Relaxed structures from a DFT study of interstitial Cu in HfO2 (P42/nmc)

They can include metastable forms and reference structures, such as a clean host or a free molecule. Learned potentials proposed many of the starting structures, and made any amorphous part.

A periodic cell (CuHf20O40, charge +1), relaxed in r2SCAN:
61
Lattice="3.5764 7.1528 -5.2019 3.5764 7.1528 5.2019 7.1528 -3.5764 -5.2019" pbc="T T T"
O 9.81 2.701 -8.065
O 8.03 4.487 -7.542
Hf 6.271 4.469 -6.484
Hf 9.833 4.461 -6.532
O 6.251 6.29 -5.572
O 6.241 2.665 -5.475
O 9.857 2.699 -5.475
O 13.431 9.795 -5.482
O 9.837 6.22 -5.445
O 4.484 4.44 -4.981
O 8.026 4.444 -4.951
O 8.071 0.919 -4.95
O 11.56 8.065 -4.933
O 8.137 8.04 -4.829
Hf 7.95 -0.803 -3.883
Hf 4.505 2.677 -3.904
Hf 8.049 2.682 -3.904
Hf 4.379 6.159 -3.926
Hf 8.15 6.168 -3.885
Hf 11.631 6.292 -3.91
Cu 6.261 8.046 -3.91
Hf 11.624 9.838 -3.909
Hf 8.138 9.938 -3.931
O 6.253 6.166 -2.985
O 6.269 9.918 -2.982
O 2.685 2.622 -2.94
O 9.821 2.616 -2.881
O 6.278 2.743 -2.879
O 9.861 9.808 -2.866
O 6.23 -0.91 -2.833
O 9.868 6.267 -2.833
O 4.433 4.469 -2.37
O 8.089 11.622 -2.371
O 4.521 0.931 -2.305
O 8.009 0.875 -2.332
O 8.09 4.483 -2.334
O 11.643 8.022 -2.339
O 8.016 8.028 -2.24
O 4.504 8.052 -2.238
Hf 2.687 0.895 -1.458
Hf 6.245 4.472 -1.373
Hf 6.278 11.626 -1.372
Hf 2.674 4.472 -1.281
Hf 9.837 8.058 -1.332
Hf 6.264 0.879 -1.239
Hf 9.834 4.487 -1.239
Hf 6.261 8.049 -1.154
O 2.703 2.651 -0.369
O 6.245 2.725 -0.279
O 6.302 6.213 -0.309
O 6.221 9.883 -0.307
O 9.84 6.298 -0.242
O 4.461 4.504 0.221
O 8.113 4.455 0.267
O 4.529 8.048 0.33
O 7.992 8.047 0.328
O 0.81 0.902 0.378
Hf 8.043 6.228 1.292
Hf 4.442 6.265 1.299
O 6.261 6.314 2.263
O 4.427 8.005 2.903

A periodic cell (CuHf20O40, charge +3), relaxed in r2SCAN:
61
Lattice="3.5764 7.1528 -5.2019 3.5764 7.1528 5.2019 7.1528 -3.5764 -5.2019" pbc="T T T"
O 9.704 2.608 -7.931
O 8.03 4.496 -7.543
Hf 6.255 4.527 -6.479
Hf 9.833 4.518 -6.476
O 6.224 6.514 -5.629
O 6.214 2.696 -5.49
O 9.798 2.757 -5.373
O 9.812 6.332 -5.418
O 13.451 9.885 -5.327
O 8.039 0.985 -4.993
O 4.501 4.493 -4.963
O 7.947 4.525 -4.96
O 11.632 8.136 -5.028
O 7.996 8.054 -4.769
O 4.393 8.005 -4.658
Cu 6.21 7.928 -4.417
Hf 7.938 -0.745 -3.969
Hf 4.613 2.652 -3.983
Hf 11.618 6.357 -4
Hf 8.098 2.765 -3.932
Hf 11.612 9.869 -3.886
Hf 8.193 9.959 -3.903
Hf 8.199 6.181 -3.771
Hf 4.293 6.122 -3.713
O 6.251 9.351 -3.208
O 6.252 6.122 -2.975
O 6.354 2.663 -2.859
O 6.285 -0.96 -2.827
O 9.797 2.639 -2.778
O 9.938 6.149 -2.819
O 9.869 9.81 -2.819
O 8.161 0.711 -2.406
O 4.616 0.888 -2.399
O 11.62 7.94 -2.398
O 8.018 11.501 -2.364
O 4.406 4.398 -2.338
O 8.083 4.485 -2.342
O 4.439 7.754 -2.164
O 8.09 7.826 -2.249
Hf 2.726 0.997 -1.777
Hf 6.394 0.896 -1.377
Hf 6.245 4.47 -1.348
Hf 9.837 4.462 -1.291
Hf 6.265 7.992 -1.268
Hf 9.856 8.037 -1.31
Hf 2.622 4.544 -1.246
Hf 6.312 11.753 -1.236
O 2.475 2.625 -0.551
O 6.23 9.867 -0.545
O 6.139 2.668 -0.257
O 6.187 6.196 -0.287
O 9.897 6.239 -0.219
O 8.008 4.448 0.228
O 4.313 4.477 0.254
O 8.026 8.006 0.268
O 4.461 8.094 0.316
Hf 8.065 6.209 1.284
Hf 4.416 6.317 1.277
O 6.296 9.672 2.017
O 6.255 6.234 2.256
O 4.418 7.891 2.881

A periodic cell (CuHf20O40, charge +3, atomic moments summing to 1.9 μB), relaxed in r2SCAN:
61
Lattice="3.5764 7.1528 -5.2019 3.5764 7.1528 5.2019 7.1528 -3.5764 -5.2019" pbc="T T T"
O 9.737 2.606 -7.914
O 8.025 4.52 -7.517
Hf 6.257 4.488 -6.453
Hf 9.805 4.473 -6.469
O 6.236 6.464 -5.712
O 6.263 2.666 -5.394
O 9.809 2.688 -5.386
O 9.837 6.248 -5.375
O 13.421 9.839 -5.338
O 8.092 0.889 -4.921
O 4.529 4.487 -4.925
O 7.963 4.494 -4.917
O 11.614 8.079 -4.941
O 8.124 8.043 -4.815
Cu 6.221 8.023 -4.453
Hf 11.632 6.281 -3.963
Hf 4.6 2.646 -3.942
Hf 8.046 2.697 -3.919
Hf 7.873 -0.821 -3.843
Hf 4.272 6.164 -3.779
Hf 8.235 6.197 -3.81
Hf 11.62 9.823 -3.847
Hf 8.229 9.879 -3.783
O 6.257 6.542 -3.161
O 6.248 9.491 -3.158
O 2.732 2.641 -3.063
O 6.194 -0.909 -2.773
O 6.338 2.67 -2.771
O 9.749 2.659 -2.769
O 9.92 6.22 -2.769
O 9.917 9.862 -2.72
O 4.587 0.92 -2.418
O 8.089 0.72 -2.317
O 4.499 4.516 -2.315
O 8.007 4.602 -2.314
O 8.127 8.036 -2.276
O 11.64 7.957 -2.321
O 8.01 11.532 -2.322
O 4.393 7.966 -2.244
Hf 2.688 0.882 -1.842
Hf 6.308 0.856 -1.278
Hf 9.806 4.476 -1.266
Hf 6.252 8.023 -1.298
Hf 9.873 8.029 -1.272
Hf 2.67 4.447 -1.244
Hf 6.255 4.352 -1.234
Hf 6.263 11.708 -1.229
O 2.542 2.448 -0.506
O 6.231 6.183 -0.432
O 6.221 9.865 -0.447
O 9.82 6.258 -0.179
O 6.221 2.642 -0.139
O 4.345 4.394 0.28
O 8.037 4.416 0.264
O 4.512 8.034 0.288
O 7.976 8.03 0.267
O 0.724 0.868 0.446
Hf 8.054 6.211 1.248
Hf 4.344 6.258 1.263
O 6.217 6.25 2.146
O 4.366 7.957 2.806

A periodic cell (CuHf20O40, charge -1), relaxed in r2SCAN:
61
Lattice="3.5764 7.1528 -5.2019 3.5764 7.1528 5.2019 7.1528 -3.5764 -5.2019" pbc="T T T"
O 9.572 2.694 -7.955
O 8.044 4.699 -7.472
Hf 6.285 4.444 -6.478
Hf 9.8 4.414 -6.457
O 6.489 6.336 -5.658
O 6.159 2.645 -5.56
O 9.93 2.674 -5.39
O 9.889 6.112 -5.378
O 13.304 9.765 -5.391
O 4.482 4.504 -4.961
O 8.079 0.946 -4.878
O 8.036 4.389 -4.93
O 11.593 7.927 -4.87
O 8.458 8.014 -4.94
Cu 6.059 7.735 -4.076
Hf 8.124 -0.947 -3.973
Hf 4.477 2.622 -4.036
Hf 11.467 9.802 -4.038
Hf 8.066 6.187 -3.943
Hf 7.868 9.659 -3.907
Hf 4.138 6.103 -3.777
Hf 11.551 6.171 -3.792
Hf 8.098 2.693 -3.75
O 6.168 5.99 -3.051
O 2.717 2.577 -3.025
O 6.204 2.961 -3.04
O 9.797 9.938 -2.929
O 6.213 10.378 -2.947
O 6.428 -0.849 -2.769
O 9.931 2.841 -2.834
O 9.758 6.257 -2.795
O 4.664 0.984 -2.382
O 4.268 4.523 -2.32
O 8.053 4.477 -2.277
O 11.57 7.928 -2.288
O 8.045 8.135 -2.275
O 8.155 11.91 -2.289
O 8.043 1.233 -2.212
O 4.425 7.891 -2.235
Hf 2.807 0.924 -1.541
Hf 6.143 4.418 -1.433
Hf 6.24 7.99 -1.269
Hf 9.797 7.994 -1.284
Hf 6.336 11.652 -1.343
Hf 6.359 0.769 -1.202
Hf 9.819 4.433 -1.225
Hf 2.557 4.512 -1.222
O 2.683 2.679 -0.412
O 6.477 2.695 -0.421
O 6.168 6.178 -0.411
O 6.408 9.833 -0.425
O 9.904 6.281 -0.195
O 8.034 7.954 0.246
O 4.512 4.351 0.269
O 8.153 4.513 0.349
O 4.59 8.033 0.349
O 0.598 0.761 0.402
Hf 4.549 6.145 1.231
Hf 8.216 6.246 1.372
O 6.335 6.529 2.141
O 4.472 8.226 3.025

A periodic cell (CuHf20O40, charge -2, atomic moments summing to 0.7 μB), relaxed in r2SCAN:
61
Lattice="3.5764 7.1528 -5.2019 3.5764 7.1528 5.2019 7.1528 -3.5764 -5.2019" pbc="T T T"
O 9.542 2.858 -7.892
O 8.028 4.813 -7.422
Hf 6.274 4.43 -6.482
Hf 9.79 4.41 -6.451
O 6.487 6.318 -5.659
O 6.207 2.627 -5.56
O 9.965 2.645 -5.402
O 9.874 6.122 -5.381
O 13.277 9.759 -5.433
O 4.589 4.481 -5.029
O 8.423 8.021 -4.989
O 8.092 0.936 -4.911
O 8.058 4.378 -4.916
O 11.58 7.871 -4.928
Cu 5.981 7.69 -4.078
Hf 8.118 -0.963 -3.977
Hf 4.469 2.652 -4.018
Hf 8.03 6.197 -3.95
Hf 11.525 9.711 -4.037
Hf 7.86 9.646 -3.918
Hf 8.111 2.673 -3.767
Hf 4.059 6.006 -3.792
Hf 11.544 6.157 -3.783
O 2.708 2.587 -2.992
O 6.227 2.955 -3.044
O 6.172 5.976 -3.022
O 9.95 2.858 -2.852
O 9.808 9.911 -2.94
O 6.218 10.33 -2.925
O 6.412 -0.801 -2.799
O 9.747 6.273 -2.817
O 4.654 1.014 -2.388
O 4.315 4.499 -2.29
O 8.066 4.474 -2.267
O 11.555 7.971 -2.348
O 8.026 8.119 -2.295
O 8.149 11.886 -2.317
O 8.066 1.218 -2.238
O 4.445 8.029 -2.185
Hf 2.826 0.929 -1.494
Hf 6.184 4.403 -1.406
Hf 2.556 4.508 -1.298
Hf 6.237 7.993 -1.253
Hf 9.784 8.007 -1.305
Hf 6.341 11.632 -1.328
Hf 6.364 0.753 -1.228
Hf 9.823 4.442 -1.211
O 2.69 2.713 -0.398
O 6.517 2.66 -0.431
O 6.191 6.182 -0.392
O 6.422 9.83 -0.396
O 9.869 6.301 -0.218
O 8.036 7.981 0.25
O 4.576 4.321 0.278
O 8.137 4.491 0.382
O 4.595 8.025 0.385
O 0.488 0.764 0.452
Hf 4.55 6.116 1.222
Hf 8.19 6.242 1.367
O 6.309 6.568 2.147
O 4.477 8.282 3.09

A periodic cell (CuHf20O40, atomic moments summing to 0.8 μB), relaxed in r2SCAN:
61
Lattice="3.5764 7.1528 -5.2019 3.5764 7.1528 5.2019 7.1528 -3.5764 -5.2019" pbc="T T T"
O 9.621 2.684 -7.976
O 8.009 4.612 -7.53
Hf 9.78 4.415 -6.504
Hf 6.272 4.456 -6.465
O 6.466 6.339 -5.653
O 6.144 2.646 -5.553
O 9.937 2.683 -5.414
O 9.86 6.119 -5.391
O 13.328 9.779 -5.403
O 8.033 4.37 -4.961
O 4.509 4.529 -4.98
O 8.105 0.951 -4.885
O 8.316 8.02 -4.925
O 11.557 7.962 -4.871
Cu 6.123 7.811 -4.116
Hf 4.502 2.66 -4.016
Hf 11.514 9.82 -4.015
Hf 8.058 -0.873 -3.934
Hf 8.102 6.129 -3.937
Hf 7.963 9.761 -3.884
Hf 8.115 2.677 -3.773
Hf 4.198 6.137 -3.783
Hf 11.589 6.214 -3.787
O 2.738 2.625 -2.964
O 6.244 2.954 -3.021
O 6.214 6.077 -3.048
O 9.821 9.816 -2.909
O 6.216 10.228 -2.898
O 6.353 -0.896 -2.774
O 9.93 2.765 -2.821
O 9.78 6.285 -2.813
O 4.66 0.987 -2.397
O 8.151 11.76 -2.359
O 8.021 1.125 -2.253
O 4.332 4.538 -2.334
O 8.09 4.491 -2.314
O 11.597 7.917 -2.268
O 7.97 8.104 -2.299
O 4.455 7.909 -2.217
Hf 2.812 0.922 -1.567
Hf 6.195 4.43 -1.429
Hf 9.77 8.025 -1.342
Hf 6.333 11.647 -1.349
Hf 6.325 0.781 -1.179
Hf 2.606 4.472 -1.228
Hf 9.844 4.459 -1.214
Hf 6.225 8.02 -1.184
O 2.65 2.629 -0.354
O 6.4 2.696 -0.377
O 6.192 6.18 -0.378
O 6.368 9.874 -0.345
O 9.867 6.311 -0.209
O 4.473 4.376 0.237
O 8.125 4.502 0.297
O 8.001 7.989 0.253
O 0.624 0.823 0.429
O 4.614 8.049 0.377
Hf 4.523 6.167 1.224
Hf 8.165 6.244 1.327
O 6.311 6.49 2.168
O 4.47 8.209 3.008

A periodic cell (CuHf20O40, charge +2, atomic moments summing to 1 μB), relaxed in r2SCAN:
61
Lattice="3.5764 7.1528 -5.2019 3.5764 7.1528 5.2019 7.1528 -3.5764 -5.2019" pbc="T T T"
O 9.718 2.614 -7.973
O 8.017 4.479 -7.538
Hf 6.254 4.546 -6.474
Hf 9.831 4.495 -6.5
O 6.199 6.429 -5.609
O 6.208 2.705 -5.497
O 9.807 2.737 -5.404
O 9.837 6.282 -5.437
O 13.413 9.839 -5.384
O 8.037 0.98 -4.974
O 4.462 4.475 -4.959
O 7.977 4.508 -4.953
O 11.594 8.112 -4.988
O 8.075 8.051 -4.843
Cu 6.207 7.923 -4.326
Hf 7.947 -0.759 -3.958
Hf 4.585 2.664 -3.971
Hf 11.642 6.328 -3.983
Hf 8.094 2.753 -3.916
Hf 8.174 9.924 -3.91
Hf 11.607 9.872 -3.906
Hf 4.299 6.147 -3.776
Hf 8.211 6.192 -3.811
O 6.252 9.473 -3.136
O 6.262 6.124 -3.005
O 6.328 2.684 -2.873
O 9.865 9.769 -2.851
O 6.275 -0.983 -2.838
O 9.813 2.613 -2.816
O 9.937 6.16 -2.829
O 8.099 0.75 -2.374
O 4.604 0.867 -2.398
O 11.636 7.936 -2.372
O 8.037 11.511 -2.354
O 4.416 4.42 -2.343
O 8.101 4.476 -2.333
O 8.079 7.866 -2.279
O 4.456 7.779 -2.194
Hf 2.733 0.949 -1.69
Hf 6.263 4.48 -1.375
Hf 6.341 0.903 -1.307
Hf 2.64 4.525 -1.254
Hf 6.265 8.022 -1.262
Hf 9.86 8.065 -1.326
Hf 6.288 11.719 -1.277
Hf 9.865 4.485 -1.247
O 2.496 2.624 -0.507
O 6.193 9.871 -0.466
O 6.193 2.714 -0.273
O 6.204 6.201 -0.318
O 9.865 6.292 -0.236
O 8.058 4.468 0.244
O 4.33 4.465 0.259
O 7.995 8.031 0.26
O 4.479 8.069 0.314
O 0.724 0.873 0.49
Hf 8.077 6.235 1.277
Hf 4.427 6.295 1.273
O 6.3 9.667 2.092
O 6.263 6.249 2.239
O 4.432 7.898 2.891

A periodic cell (CuHf20O40, charge -3), relaxed in r2SCAN:
61
Lattice="3.5764 7.1528 -5.2019 3.5764 7.1528 5.2019 7.1528 -3.5764 -5.2019" pbc="T T T"
O 9.643 2.811 -7.858
O 8.17 4.808 -7.433
Hf 6.318 4.527 -6.604
Hf 9.848 4.314 -6.325
O 6.74 2.738 -5.701
O 10.137 6.201 -5.73
O 6.49 6.23 -5.497
O 9.885 2.436 -5.386
O 13.35 9.775 -5.38
O 8 0.699 -5.089
O 11.505 8.078 -5.14
O 8.508 7.856 -5.001
O 4.801 4.305 -4.946
O 8.323 4.445 -4.813
O 7.592 -2.637 -4.736
Hf 11.519 6.312 -4.097
Cu 5.894 7.648 -4.08
Hf 8.022 9.6 -4.09
Hf 7.998 2.562 -3.976
Hf 11.534 9.74 -3.988
Hf 8.227 -0.923 -3.775
Hf 4.221 2.744 -3.776
Hf 4.063 5.833 -3.841
Hf 7.961 6.165 -3.787
O 6.316 -0.557 -3.128
O 6.215 2.574 -3.072
O 9.863 5.985 -3.007
O 9.761 10 -2.948
O 2.418 2.471 -2.782
O 9.7 2.764 -2.812
O 6.042 6.057 -2.831
O 6.49 10.115 -2.742
O 11.399 8.016 -2.555
O 8.138 0.911 -2.447
O 4.418 0.968 -2.384
O 8.142 7.962 -2.404
O 4.38 4.346 -2.201
O 7.921 4.51 -2.246
O 4.468 8.281 -2.143
O 8.038 12.013 -2.088
Hf 6.274 0.851 -1.462
Hf 2.449 4.406 -1.523
Hf 2.697 0.861 -1.355
Hf 6.337 8.112 -1.395
Hf 9.763 4.444 -1.275
Hf 6.229 11.613 -1.266
Hf 6.195 4.566 -1.159
Hf 9.796 8.098 -1.234
O 9.477 6.279 -0.48
O 6.279 2.673 -0.414
O 2.89 2.759 -0.344
O 6.473 6.402 -0.329
O 6.178 9.821 -0.22
O 8.146 8.287 0.193
O 7.984 4.434 0.369
O 4.401 7.944 0.429
O 4.791 4.478 0.494
Hf 8.094 6.317 1.234
Hf 4.378 6.206 1.479
O 6.298 6.329 2.265
O 4.437 7.745 3.143

A periodic cell (CuHf20O40, charge +3, net moment 2 μB), relaxed in HSE06:
61
Lattice="3.5764 7.1528 -5.2019 3.5764 7.1528 5.2019 7.1528 -3.5764 -5.2019" pbc="T T T"
O 9.737 2.606 -7.897
O 8.026 4.519 -7.54
Hf 6.258 4.498 -6.452
Hf 9.802 4.473 -6.47
O 6.24 6.479 -5.686
O 6.27 2.665 -5.38
O 9.805 2.685 -5.373
O 9.835 6.249 -5.36
O 13.419 9.837 -5.319
O 11.608 8.083 -4.961
O 8.096 0.884 -4.936
O 4.533 4.493 -4.944
O 7.962 4.494 -4.932
O 8.11 8.043 -4.818
Cu 6.224 8.022 -4.456
Hf 11.629 6.284 -3.966
Hf 4.598 2.65 -3.948
Hf 8.046 2.694 -3.917
Hf 7.871 -0.828 -3.836
Hf 4.273 6.168 -3.775
Hf 8.234 6.199 -3.805
Hf 11.62 9.824 -3.841
Hf 8.228 9.877 -3.778
O 6.256 6.565 -3.162
O 6.248 9.472 -3.16
O 2.729 2.651 -3.045
O 6.19 -0.908 -2.754
O 6.335 2.67 -2.757
O 9.751 2.661 -2.755
O 9.92 6.221 -2.75
O 9.916 9.863 -2.702
O 4.584 0.921 -2.441
O 8.089 0.726 -2.328
O 4.503 4.513 -2.332
O 8.004 4.598 -2.325
O 4.382 7.973 -2.256
O 8.134 8.036 -2.285
O 11.636 7.958 -2.343
O 8.005 11.537 -2.339
Hf 2.689 0.879 -1.845
Hf 6.301 0.859 -1.278
Hf 9.81 4.473 -1.265
Hf 6.25 8.024 -1.305
Hf 9.873 8.028 -1.273
Hf 6.253 4.345 -1.228
Hf 2.668 4.432 -1.245
Hf 6.264 11.715 -1.224
O 2.553 2.428 -0.481
O 6.229 6.18 -0.416
O 6.225 9.87 -0.428
O 9.822 6.256 -0.164
O 6.224 2.644 -0.121
O 8.042 4.412 0.243
O 4.346 4.39 0.263
O 4.51 8.034 0.27
O 7.976 8.03 0.252
O 0.745 0.866 0.438
Hf 8.054 6.208 1.244
Hf 4.345 6.254 1.257
O 6.219 6.244 2.161
O 4.368 7.96 2.782

A periodic cell (CuHf20O40, charge +2, net moment 1 μB), relaxed in HSE06:
61
Lattice="3.5764 7.1528 -5.2019 3.5764 7.1528 5.2019 7.1528 -3.5764 -5.2019" pbc="T T T"
O 9.715 2.617 -7.956
O 8.015 4.479 -7.559
Hf 9.829 4.492 -6.504
Hf 6.253 4.555 -6.47
O 6.195 6.436 -5.581
O 6.217 2.704 -5.48
O 9.808 2.733 -5.388
O 9.835 6.277 -5.417
O 13.412 9.834 -5.365
O 8.04 0.977 -4.99
O 4.468 4.478 -4.978
O 7.975 4.507 -4.968
O 11.59 8.112 -5.005
O 8.062 8.05 -4.856
Cu 6.205 7.927 -4.321
Hf 7.945 -0.761 -3.954
Hf 4.587 2.667 -3.976
Hf 11.642 6.327 -3.985
Hf 8.092 2.749 -3.915
Hf 8.172 9.921 -3.909
Hf 11.603 9.872 -3.903
Hf 4.295 6.147 -3.774
Hf 8.216 6.193 -3.806
O 2.724 2.525 -3.097
O 6.25 9.464 -3.13
O 6.264 6.137 -2.991
O 6.325 2.685 -2.853
O 6.273 -0.981 -2.82
O 9.813 2.614 -2.801
O 9.939 6.165 -2.809
O 9.863 9.771 -2.835
O 8.096 0.757 -2.384
O 4.603 0.867 -2.423
O 4.417 4.419 -2.36
O 8.104 4.476 -2.351
O 11.637 7.938 -2.391
O 8.034 11.514 -2.368
O 8.082 7.872 -2.293
O 4.45 7.78 -2.206
Hf 2.735 0.943 -1.698
Hf 6.265 4.482 -1.379
Hf 6.332 0.9 -1.304
Hf 2.641 4.515 -1.251
Hf 6.263 8.019 -1.266
Hf 9.86 8.066 -1.331
Hf 6.287 11.72 -1.272
Hf 9.871 4.483 -1.244
O 2.5 2.613 -0.492
O 6.195 9.871 -0.448
O 6.197 2.715 -0.256
O 6.21 6.199 -0.299
O 9.86 6.293 -0.221
O 4.335 4.461 0.24
O 8.062 4.464 0.222
O 7.995 8.032 0.243
O 4.483 8.066 0.295
O 0.734 0.874 0.48
Hf 8.077 6.231 1.272
Hf 4.427 6.29 1.269
O 6.265 6.246 2.256
O 4.434 7.905 2.868

A periodic cell (CuHf20O40, charge +1), relaxed in HSE06:
61
Lattice="3.5764 7.1528 -5.2019 3.5764 7.1528 5.2019 7.1528 -3.5764 -5.2019" pbc="T T T"
O 9.81 2.701 -8.05
O 8.032 4.484 -7.562
Hf 6.274 4.476 -6.476
Hf 9.84 4.458 -6.53
O 6.249 6.295 -5.55
O 6.243 2.666 -5.457
O 9.854 2.699 -5.457
O 13.431 9.792 -5.461
O 9.838 6.217 -5.425
O 8.071 0.917 -4.965
O 4.483 4.439 -4.999
O 8.029 4.446 -4.967
O 11.562 8.064 -4.952
O 8.135 8.038 -4.85
Hf 7.949 -0.804 -3.885
Hf 4.504 2.673 -3.903
Hf 8.051 2.683 -3.907
Hf 4.382 6.159 -3.93
Hf 8.148 6.168 -3.887
Hf 11.634 6.29 -3.912
Cu 6.261 8.045 -3.909
Hf 11.622 9.836 -3.913
Hf 8.138 9.935 -3.936
O 6.252 6.169 -2.963
O 6.269 9.917 -2.959
O 2.684 2.623 -2.919
O 9.82 2.618 -2.861
O 6.279 2.742 -2.862
O 6.23 -0.909 -2.813
O 9.867 6.268 -2.815
O 9.858 9.81 -2.846
O 8.005 0.874 -2.351
O 4.429 4.468 -2.39
O 8.095 4.484 -2.353
O 11.642 8.025 -2.357
O 8.093 11.621 -2.391
O 4.521 0.927 -2.324
O 8.014 8.026 -2.263
O 4.507 8.054 -2.263
Hf 2.688 0.894 -1.458
Hf 6.247 4.472 -1.376
Hf 6.275 11.625 -1.373
Hf 2.672 4.469 -1.276
Hf 9.834 8.058 -1.33
Hf 6.26 0.883 -1.234
Hf 9.838 4.485 -1.236
Hf 6.26 8.047 -1.15
O 2.703 2.647 -0.346
O 6.245 2.729 -0.261
O 6.298 6.211 -0.29
O 6.224 9.883 -0.29
O 9.838 6.3 -0.222
O 4.462 4.504 0.204
O 8.112 4.455 0.249
O 4.53 8.049 0.311
O 7.992 8.049 0.308
O 0.812 0.902 0.354
Hf 8.04 6.232 1.289
Hf 4.442 6.27 1.297
O 6.26 6.313 2.282
O 4.428 8.008 2.883

A periodic cell (CuHf20O40, net moment 1 μB), relaxed in HSE06:
61
Lattice="3.5764 7.1528 -5.2019 3.5764 7.1528 5.2019 7.1528 -3.5764 -5.2019" pbc="T T T"
O 9.628 2.686 -7.958
O 8.008 4.609 -7.548
Hf 9.779 4.418 -6.503
Hf 6.274 4.457 -6.464
O 6.46 6.339 -5.632
O 6.15 2.651 -5.534
O 9.934 2.686 -5.399
O 9.859 6.118 -5.37
O 13.326 9.778 -5.382
O 8.032 4.373 -4.977
O 4.511 4.534 -4.993
O 8.105 0.947 -4.901
O 8.307 8.022 -4.937
O 11.558 7.968 -4.888
Cu 6.125 7.814 -4.108
Hf 4.503 2.659 -4.021
Hf 11.511 9.827 -4.012
Hf 8.054 -0.874 -3.935
Hf 8.1 6.128 -3.938
Hf 7.963 9.765 -3.886
Hf 8.116 2.676 -3.776
Hf 4.201 6.143 -3.782
Hf 11.589 6.218 -3.789
O 6.243 2.95 -3.005
O 6.215 6.08 -3.031
O 2.74 2.627 -2.947
O 9.82 9.813 -2.889
O 6.215 10.22 -2.885
O 6.352 -0.9 -2.757
O 9.928 2.762 -2.802
O 9.778 6.286 -2.795
O 4.659 0.983 -2.419
O 4.331 4.532 -2.351
O 8.152 11.758 -2.374
O 8.018 1.123 -2.269
O 8.093 4.488 -2.333
O 11.601 7.919 -2.288
O 7.973 8.1 -2.313
O 4.456 7.914 -2.234
Hf 2.817 0.918 -1.57
Hf 6.198 4.435 -1.427
Hf 9.777 8.035 -1.341
Hf 6.334 11.646 -1.345
Hf 6.321 0.776 -1.177
Hf 2.605 4.475 -1.225
Hf 9.848 4.457 -1.212
Hf 6.223 8.018 -1.179
O 6.398 2.695 -0.365
O 6.196 6.184 -0.358
O 2.646 2.627 -0.338
O 6.361 9.871 -0.325
O 9.869 6.317 -0.197
O 4.466 4.374 0.215
O 8.001 7.987 0.233
O 8.123 4.503 0.274
O 0.633 0.826 0.412
O 4.611 8.049 0.362
Hf 4.519 6.161 1.219
Hf 8.167 6.24 1.324
O 6.311 6.484 2.181
O 4.474 8.204 2.988

A periodic cell (CuHf20O40, charge -1), relaxed in HSE06:
61
Lattice="3.5764 7.1528 -5.2019 3.5764 7.1528 5.2019 7.1528 -3.5764 -5.2019" pbc="T T T"
O 9.578 2.695 -7.936
O 8.043 4.691 -7.487
Hf 6.284 4.442 -6.477
Hf 9.798 4.419 -6.457
O 6.486 6.336 -5.643
O 6.166 2.648 -5.542
O 9.926 2.68 -5.375
O 9.884 6.112 -5.356
O 13.297 9.767 -5.37
O 4.489 4.512 -4.974
O 8.429 8.015 -4.952
O 8.08 0.949 -4.894
O 8.033 4.394 -4.945
O 11.592 7.928 -4.884
Cu 6.057 7.736 -4.077
Hf 8.123 -0.944 -3.974
Hf 4.48 2.625 -4.042
Hf 11.47 9.803 -4.033
Hf 8.067 6.184 -3.934
Hf 7.866 9.664 -3.904
Hf 4.14 6.11 -3.774
Hf 11.553 6.174 -3.788
Hf 8.099 2.696 -3.748
O 2.723 2.58 -3.016
O 6.203 2.957 -3.028
O 6.171 6 -3.035
O 6.211 10.386 -2.95
O 9.8 9.922 -2.905
O 6.427 -0.859 -2.753
O 9.931 2.837 -2.816
O 9.761 6.256 -2.78
O 4.665 0.978 -2.404
O 4.269 4.519 -2.335
O 8.053 4.476 -2.291
O 11.578 7.924 -2.303
O 8.051 8.121 -2.285
O 8.158 11.899 -2.304
O 8.039 1.236 -2.219
O 4.422 7.887 -2.246
Hf 2.812 0.92 -1.55
Hf 6.141 4.42 -1.431
Hf 6.239 7.985 -1.271
Hf 9.805 8.002 -1.286
Hf 6.339 11.657 -1.336
Hf 6.357 0.763 -1.2
Hf 9.824 4.436 -1.224
Hf 2.562 4.518 -1.222
O 2.671 2.678 -0.407
O 6.467 2.692 -0.405
O 6.173 6.18 -0.393
O 6.407 9.829 -0.417
O 9.907 6.289 -0.182
O 4.5 4.353 0.246
O 8.035 7.955 0.228
O 8.15 4.511 0.331
O 4.596 8.036 0.333
O 0.605 0.768 0.39
Hf 4.545 6.144 1.227
Hf 8.219 6.246 1.367
O 6.337 6.523 2.149
O 4.478 8.219 3.01

A periodic cell (CuHf20O40, charge -2, net moment 1 μB), relaxed in HSE06:
61
Lattice="3.5764 7.1528 -5.2019 3.5764 7.1528 5.2019 7.1528 -3.5764 -5.2019" pbc="T T T"
O 9.55 2.851 -7.882
O 8.031 4.811 -7.434
Hf 6.275 4.426 -6.484
Hf 9.794 4.417 -6.446
O 6.486 6.315 -5.64
O 6.211 2.634 -5.537
O 9.962 2.644 -5.392
O 9.872 6.127 -5.36
O 13.275 9.763 -5.42
O 4.585 4.49 -5.036
O 8.405 8.021 -4.996
O 8.091 0.935 -4.928
O 8.056 4.385 -4.931
O 11.584 7.872 -4.948
Cu 5.981 7.686 -4.075
Hf 8.115 -0.962 -3.974
Hf 4.467 2.653 -4.016
Hf 11.523 9.706 -4.038
Hf 8.034 6.195 -3.94
Hf 7.857 9.648 -3.918
Hf 8.109 2.675 -3.769
Hf 4.065 6.016 -3.796
Hf 11.547 6.16 -3.786
O 2.71 2.591 -2.978
O 6.224 2.952 -3.03
O 6.181 5.988 -2.994
O 9.812 9.905 -2.921
O 6.216 10.331 -2.924
O 6.407 -0.809 -2.789
O 9.948 2.85 -2.838
O 9.752 6.278 -2.8
O 4.649 1.01 -2.404
O 11.559 7.972 -2.366
O 4.318 4.498 -2.301
O 8.067 4.472 -2.285
O 8.033 8.118 -2.299
O 8.15 11.875 -2.326
O 8.062 1.216 -2.249
O 4.444 8.038 -2.201
Hf 2.828 0.925 -1.499
Hf 6.188 4.408 -1.401
Hf 2.555 4.506 -1.302
Hf 6.237 7.986 -1.257
Hf 9.793 8.016 -1.299
Hf 6.338 11.631 -1.324
Hf 6.359 0.749 -1.23
Hf 9.826 4.447 -1.216
O 2.681 2.712 -0.392
O 6.513 2.655 -0.419
O 6.2 6.185 -0.37
O 6.416 9.824 -0.387
O 9.871 6.306 -0.205
O 8.035 7.985 0.235
O 4.568 4.321 0.257
O 0.502 0.77 0.433
O 8.137 4.487 0.366
O 4.595 8.023 0.367
Hf 4.545 6.109 1.22
Hf 8.187 6.241 1.361
O 6.306 6.565 2.159
O 4.48 8.276 3.072
